Relaxed structures: KNiF3

In KNiF3, one Ni atom in 6 was replaced by Al or In. All runs used one cell of 30 atoms, in which the atoms and the lattice relaxed.

KNiF3 (Pm-3m), spin-polarized, relaxed in r2SCAN (VASP):
{"group": "Pm-3m", "cell": {"a": 3.994}, "sites": [["F", "3c", 0, 0.5, 0.5], ["K", "1a", 0, 0, 0], ["Ni", "1b", 0.5, 0.5, 0.5]]}

Al substituting for Ni in KNiF3 (Pm-3m), 1 in 6, spin-polarized, relaxed in r2SCAN (VASP):
{"group": "I4/mmm", "cell": {"a": 5.664, "c": 23.981}, "sites": [["Al", "2b", 0, 0, 0.5], ["F", "4e", 0, 0, 0.082], ["F", "4e", 0, 0, 0.2486], ["F", "4e", 0, 0, 0.424], ["F", "8h", 0.2264, 0.2264, 0.5], ["F", "16m", 0.2494, 0.2494, 0.3351], ["K", "4d", 0, 0.5, 0.25], ["K", "8g", 0, 0.5, 0.0856], ["Ni", "2a", 0, 0, 0], ["Ni", "4e", 0, 0, 0.1659], ["Ni", "4e", 0, 0, 0.3335]]}

Al substituting for Ni in KNiF3 (Pm-3m), 1 in 6, spin-polarized, relaxed in PBEsol (VASP):
{"group": "I4/mmm", "cell": {"a": 5.638, "c": 23.968}, "sites": [["Al", "2b", 0, 0, 0.5], ["F", "4e", 0, 0, 0.0815], ["F", "4e", 0, 0, 0.2485], ["F", "4e", 0, 0, 0.424], ["F", "8h", 0.2292, 0.2292, 0.5], ["F", "16m", 0.2489, 0.2489, 0.3349], ["K", "4d", 0, 0.5, 0.25], ["K", "8g", 0, 0.5, 0.0867], ["Ni", "2a", 0, 0, 0], ["Ni", "4e", 0, 0, 0.1659], ["Ni", "4e", 0, 0, 0.3329]]}

In substituting for Ni in KNiF3 (Pm-3m), 1 in 6, spin-polarized, relaxed in r2SCAN (VASP):
{"group": "I4/mmm", "cell": {"a": 5.762, "c": 24.457}, "sites": [["F", "4e", 0, 0, 0.0846], ["F", "4e", 0, 0, 0.248], ["F", "4e", 0, 0, 0.4125], ["F", "8h", 0.2421, 0.2421, 0], ["F", "16m", 0.2497, 0.2497, 0.3323], ["In", "2b", 0, 0, 0.5], ["K", "4d", 0, 0.5, 0.25], ["K", "8g", 0, 0.5, 0.0907], ["Ni", "2a", 0, 0, 0], ["Ni", "4e", 0, 0, 0.1671], ["Ni", "4e", 0, 0, 0.3299]]}

In substituting for Ni in KNiF3 (Pm-3m), 1 in 6, spin-polarized, relaxed in PBEsol (VASP):
{"group": "I4/mmm", "cell": {"a": 5.738, "c": 24.386}, "sites": [["F", "4e", 0, 0, 0.0844], ["F", "4e", 0, 0, 0.2478], ["F", "4e", 0, 0, 0.4134], ["F", "8h", 0.2438, 0.2438, 0], ["F", "16m", 0.2493, 0.2493, 0.3325], ["In", "2b", 0, 0, 0.5], ["K", "4d", 0, 0.5, 0.25], ["K", "8g", 0, 0.5, 0.092], ["Ni", "2a", 0, 0, 0], ["Ni", "4e", 0, 0, 0.1669], ["Ni", "4e", 0, 0, 0.3297]]}
